Computed properties of Zr6Cr (R-3)

Zr6Cr was derived from Ta6W (R-3) by replacing Ta by Zr, then replacing W by Cr.

r2SCAN: meta-GGA DFT (VASP), gave the structure
PBEsol: plane-wave DFT (GPAW), relaxed for itself
PET-OMat-S: machine-learned potential, relaxed for itself
GAM: plane-wave DFT (VASP), at the r2SCAN geometry

Computing times, on virtual CPUs of a shared Intel Xeon server
Method | k-points | One run
r2SCAN (VASP) | 11×11×11 | not given
PBEsol (GPAW) | 11×11×11 | 8.4 min on 8 CPUs
GAM (VASP) | 11×11×11 | not given
PET-OMat-S | n/a | under 1 s on 1 CPU
One run is the wall time to compute the 7-atom cell from scratch, at fixed geometry with those k-points, plus any analysis of its bands, orbitals and charges, which differs between methods.

The properties listed below are for a state with no moment on Cr. GAM is a nonseparable gradient functional of the Minnesota family, made for molecules, including those with transition metals. The density of states is a broadened average over interpolated bands, and can be 20% or more from the value at the Fermi level itself. The k-mesh alone can make changes of about 3% in the density of states, so its trend here is hardly resolved.

The crystal is trigonal (R-3). Its primitive cell in POSCAR format:
Zr6Cr
1.0
0 0 3.1733
6.4017 3.696 1.0578
-6.4017 3.696 1.0578
Zr Cr
6 1
Direct
0.2235 0.2657 0.8652
0.7765 0.7343 0.1348
0.4892 0.5994 0.7343
0.5108 0.4006 0.2657
0.0887 0.1348 0.4006
0.9113 0.8652 0.5994
0 0 0

Property | Method and value
Formation energy (eV/atom) | r2SCAN gives 0.199, PET-OMat-S gives 0.140
Volume per atom (Å³) | r2SCAN gives 21.45, PBEsol gives 20.42, PET-OMat-S gives 21.56
Bulk modulus (GPa) | PET-OMat-S gives 85
Density of states at E_F (states/eV per atom) | r2SCAN gives 1.20, PBEsol gives 1.27, GAM gives 1.38

It has no band gap in r2SCAN, and the states at the Fermi level are mainly Zr d and Cr d.

At 0 K, PET-OMat-S finds no imaginary vibration in a supercell of 28 atoms. In r2SCAN it is unstable against its elements.